Relaxed structures: Cd5ZnSe5Te

One point defect at a time was put into Cd5ZnSe5Te: Se vacancy (site 4 of 5); Cd vacancy (site 3 of 5). The perfect cell has 24 atoms. Its lattice was held, and the atoms relaxed.

Cd5ZnSe5Te (Pmm2), relaxed in HSE06 (our DFT code):
{"group": "Pmm2", "cell": {"a": 4.33, "b": 4.349, "c": 18.464}, "sites": [["Cd", "1a", 0, 0, 0.331], ["Cd", "1a", 0, 0, 0.9977], ["Cd", "1d", 0.5, 0.5, 0.1644], ["Cd", "1d", 0.5, 0.5, 0.4982], ["Cd", "1d", 0.5, 0.5, 0.831], ["Se", "1b", 0, 0.5, 0.2481], ["Se", "1b", 0, 0.5, 0.9147], ["Se", "1c", 0.5, 0, 0.0814], ["Se", "1c", 0.5, 0, 0.4149], ["Se", "1c", 0.5, 0, 0.7476], ["Te", "1b", 0, 0.5, 0.5946], ["Zn", "1a", 0, 0, 0.6765]]}

A neutral Se vacancy (site 4 of 5) in Cd5ZnSe5Te (Pmm2), 24-atom cell, relaxed in HSE06 (our DFT code):
23
Lattice="-4.3489 4.3297 0 4.3489 4.3297 0 0 -4.3297 -18.4638" pbc="T T T"
Se 2.008 -0.004 -17.018
Se -2.306 -0.004 -16.947
Cd 2.12 2.135 -15.4
Cd -2.229 2.187 -15.4
Se -0.041 -2.175 -13.805
Se -0.041 2.167 -13.805
Zn 0.01 -0.004 -12.467
Zn 0 4.326 -12.442
Te -2.134 -0.004 -10.903
Te 2.187 -0.004 -10.881
Cd -2.048 2.14 -9.073
Cd 2.301 2.182 -9.073
Se 0.141 2.342 -7.465
Se 0.141 6.31 -7.465
Cd 0.628 -0.004 -6.493
Cd 0.537 4.326 -5.347
Se -2.103 4.326 -4.484
Cd -2.457 1.863 -3.269
Cd 1.892 2.459 -3.269
Se -0.263 2.123 -1.685
Se -0.263 6.528 -1.685
Cd -0.219 4.326 -0.141
Cd 4.236 4.326 -0.066

A neutral Se vacancy (site 4 of 5) in Cd5ZnSe5Te (Pmm2), 24-atom cell, relaxed in PBEsol (our DFT code):
23
Lattice="-4.3025 4.2837 0 4.3025 4.2837 0 0 -4.2837 -18.2677" pbc="T T T"
Se 1.987 -0.004 -16.862
Se -2.276 -0.004 -16.768
Cd 2.099 2.103 -15.239
Cd -2.204 2.173 -15.239
Se -0.04 -2.153 -13.647
Se -0.04 2.146 -13.647
Zn 0.007 -0.004 -12.33
Zn 0.004 4.28 -12.297
Te -2.11 -0.004 -10.772
Te 2.159 -0.004 -10.759
Cd -2.036 2.123 -8.953
Cd 2.267 2.153 -8.953
Se 0.131 2.34 -7.352
Se 0.131 6.22 -7.352
Cd 0.644 -0.004 -6.419
Cd 0.527 4.28 -5.277
Se -2.068 4.28 -4.407
Cd -2.433 1.78 -3.274
Cd 1.87 2.496 -3.274
Se -0.264 2.097 -1.699
Se -0.264 6.463 -1.699
Cd -0.223 4.28 -0.168
Cd 4.208 4.28 -0.085

A neutral Se vacancy (site 4 of 5) in Cd5ZnSe5Te (Pmm2), 24-atom cell, relaxed in r2SCAN (our DFT code):
23
Lattice="-4.3388 4.319 0 4.3388 4.319 0 0 -4.319 -18.4264" pbc="T T T"
Se 2.006 -0.004 -16.997
Se -2.295 -0.004 -16.908
Cd 2.118 2.122 -15.366
Cd -2.22 2.189 -15.366
Se -0.04 -2.17 -13.764
Se -0.04 2.163 -13.764
Zn 0.004 -0.004 -12.44
Zn -0.003 4.315 -12.411
Te -2.134 -0.004 -10.88
Te 2.174 -0.004 -10.862
Cd -2.056 2.137 -9.042
Cd 2.283 2.175 -9.042
Se 0.127 2.347 -7.427
Se 0.127 6.283 -7.427
Cd 0.638 -0.004 -6.472
Cd 0.541 4.315 -5.323
Se -2.092 4.315 -4.457
Cd -2.445 1.811 -3.294
Cd 1.894 2.501 -3.294
Se -0.258 2.115 -1.703
Se -0.258 6.516 -1.703
Cd -0.222 4.315 -0.159
Cd 4.242 4.315 -0.078

A neutral Se vacancy (site 4 of 5) in Cd5ZnSe5Te (Pmm2), 24-atom cell, relaxed in LDA (CP2K):
23
Lattice="-4.2744 4.2558 0 4.2744 4.2558 0 0 -4.2558 -18.131" pbc="T T T"
Se 1.978 -0.004 -16.751
Se -2.253 -0.004 -16.638
Cd 2.088 2.082 -15.127
Cd -2.186 2.166 -15.127
Se -0.038 -2.141 -13.541
Se -0.038 2.133 -13.541
Zn 0.004 -0.004 -12.242
Zn 0.007 4.252 -12.201
Te -2.096 -0.004 -10.688
Te 2.141 -0.004 -10.683
Cd -2.036 2.115 -8.878
Cd 2.239 2.133 -8.878
Se 0.119 2.329 -7.286
Se 0.119 6.175 -7.286
Cd 0.616 -0.004 -6.339
Cd 0.516 4.252 -5.241
Se -2.051 4.252 -4.356
Cd -2.406 1.734 -3.265
Cd 1.869 2.514 -3.265
Se -0.251 2.08 -1.699
Se -0.251 6.424 -1.699
Cd -0.227 4.252 -0.181
Cd 4.196 4.252 -0.09

A neutral Cd vacancy (site 3 of 5) in Cd5ZnSe5Te (Pmm2), 24-atom cell, relaxed in HSE06 (our DFT code):
23
Lattice="-4.3489 4.3297 0 4.3489 4.3297 0 0 -4.3297 -18.4638" pbc="T T T"
Se -2.174 -0.075 -16.938
Se 2.174 0.075 -16.938
Cd -2.174 2.165 -15.567
Cd 2.174 2.165 -15.26
Se 0.136 -2.165 -13.877
Se -0.136 2.165 -13.877
Zn 0 0 -12.565
Zn 0 4.33 -12.565
Te 2.174 0.756 -11.056
Te 2.174 3.574 -11.056
Cd -2.174 2.165 -7.999
Se 0.262 2.165 -7.719
Se -0.262 6.494 -7.719
Cd 0 0 -6.153
Cd 0 4.33 -6.153
Se -2.174 4.301 -4.604
Se 2.174 4.358 -4.604
Cd 2.174 2.165 -3.114
Cd -2.174 2.165 -3.035
Se 0.024 2.165 -1.539
Se -0.024 6.494 -1.539
Cd 0 0 -0.01
Cd 0 4.33 -0.01

A neutral Cd vacancy (site 3 of 5) in Cd5ZnSe5Te (Pmm2), 24-atom cell, relaxed in PBEsol (our DFT code):
23
Lattice="-4.3025 4.2837 0 4.3025 4.2837 0 0 -4.2837 -18.2677" pbc="T T T"
Se -2.151 -0.085 -16.736
Se 2.151 0.085 -16.736
Cd -2.151 2.142 -15.377
Cd 2.151 2.142 -15.04
Se 0.141 -2.142 -13.675
Se -0.141 2.142 -13.675
Zn 0 0 -12.367
Zn 0 4.284 -12.367
Te 2.151 0.721 -10.865
Te 2.151 3.562 -10.865
Cd -2.151 2.142 -7.961
Se 0.288 2.142 -7.723
Se -0.288 6.426 -7.723
Cd 0 0 -6.153
Cd 0 4.284 -6.153
Se -2.151 4.253 -4.604
Se 2.151 4.315 -4.604
Cd 2.151 2.142 -3.115
Cd -2.151 2.142 -3.026
Se 0.027 2.142 -1.536
Se -0.027 6.426 -1.536
Cd 0 0 -0.002
Cd 0 4.284 -0.002

A neutral Cd vacancy (site 3 of 5) in Cd5ZnSe5Te (Pmm2), 24-atom cell, relaxed in r2SCAN (our DFT code):
23
Lattice="-4.3388 4.319 0 4.3388 4.319 0 0 -4.319 -18.4264" pbc="T T T"
Se -2.169 -0.087 -16.889
Se 2.169 0.087 -16.889
Cd -2.169 2.159 -15.532
Cd 2.169 2.159 -15.184
Se 0.148 -2.159 -13.818
Se -0.148 2.159 -13.818
Zn 0 0 -12.512
Zn 0 4.319 -12.512
Te 2.169 0.731 -11.005
Te 2.169 3.588 -11.005
Cd -2.169 2.159 -8.021
Se 0.272 2.159 -7.745
Se -0.272 6.478 -7.745
Cd 0 0 -6.173
Cd 0 4.319 -6.173
Se -2.169 4.287 -4.617
Se 2.169 4.351 -4.617
Cd 2.169 2.159 -3.128
Cd -2.169 2.159 -3.034
Se 0.029 2.159 -1.54
Se -0.029 6.478 -1.54
Cd 0 0 -0.003
Cd 0 4.319 -0.003

A neutral Cd vacancy (site 3 of 5) in Cd5ZnSe5Te (Pmm2), 24-atom cell, relaxed in LDA (CP2K):
23
Lattice="-4.2744 4.2558 0 4.2744 4.2558 0 0 -4.2558 -18.131" pbc="T T T"
Cd 0 -4.256 -18.129
Cd 0 0 -18.129
Se -2.137 -0.081 -16.595
Se 2.137 0.081 -16.595
Cd -2.137 2.128 -15.228
Cd 2.137 2.128 -14.912
Se 0.135 -2.128 -13.535
Se -0.135 2.128 -13.535
Zn 0 0 -12.234
Zn 0 4.256 -12.234
Te 2.137 0.685 -10.732
Te 2.137 3.571 -10.732
Cd -2.137 2.128 -8.032
Se 0.296 2.128 -7.705
Se -0.296 6.384 -7.705
Cd 0 0 -6.137
Cd 0 4.256 -6.137
Se -2.137 4.228 -4.59
Se 2.137 4.284 -4.59
Cd 2.137 2.128 -3.102
Cd -2.137 2.128 -3.021
Se 0.025 2.128 -1.528
Se -0.025 6.384 -1.528
